Trigonal CaYLi2Sn2 from first principles

This crystal was derived from CaYCu2Sn2 (P-3m1) by replacing Cu by Li.

The DFT code relaxed the cell in r2SCAN, with the DFT code's soft PAW datasets, plane waves to 500 eV, Gaussian smearing of 0.1 eV. A copy was also relaxed with the hybrid HSE06, PBEsol and the machine-learned potential PET-MAD-S 1.6.

Computing times, on virtual CPUs of a shared AMD EPYC server
Method | k-points | One run
r2SCAN | 10×10×6 | 54 s on 1 CPU
PBEsol | 10×10×6 | 31 s on 1 CPU
r2SCAN+D3(BJ) | 10×10×6 | 88 s on 1 CPU
HSE06 | 8×8×5 | 34 s on 4 CPUs
PET-MAD-S 1.6 | n/a | under 1 s on 1 CPU
One run is the wall time to compute the 6-atom cell from scratch, at fixed geometry with those k-points, plus any analysis of its bands, orbitals and charges, which differs between methods.

HSE06 tends to make a metal's bands too wide and its moments too large, so a GGA is often nearer to measurement. The density of states is a broadened average over interpolated bands, and can be 20% or more from the value at the Fermi level itself.

The crystal is trigonal (P-3m1). Its primitive cell in fractional coordinates:
a, b, c = 4.769, 4.769, 7.432 Å; α, β, γ = 90°, 90°, 120°
Ca 0 0 0
Li 0.3333 0.6667 0.274
Li 0.6667 0.3333 0.726
Y 0 0 0.5
Sn 0.3333 0.6667 0.7266
Sn 0.6667 0.3333 0.2734

At 0 K, PBEsol finds no imaginary vibration at the zone centre, though PET-MAD-S 1.6 finds it unstable, with imaginary vibration in a supercell of 48 atoms (down to 44i cm⁻¹).

Formation energy (eV/atom): r2SCAN gives −0.695, HSE06 gives −0.671, PBEsol gives −0.650, PET-MAD-S 1.6 gives −0.693
Volume per atom (Å³): r2SCAN gives 24.39, HSE06 gives 24.37, PBEsol gives 23.53, PET-MAD-S 1.6 gives 24.36
Bulk modulus (GPa): PBEsol gives 42, PET-MAD-S 1.6 gives 41
Density of states at E_F (states/eV per atom): r2SCAN gives 0.42, HSE06 gives 0.36, PBEsol gives 0.45
Shear modulus (GPa): PBEsol gives 34, PET-MAD-S 1.6 gives 31
Debye temperature from elasticity (K): PBEsol gives 314, PET-MAD-S 1.6 gives 305

It has no band gap in r2SCAN, and the states at the Fermi level are mainly Sn p. It has none in HSE06 either.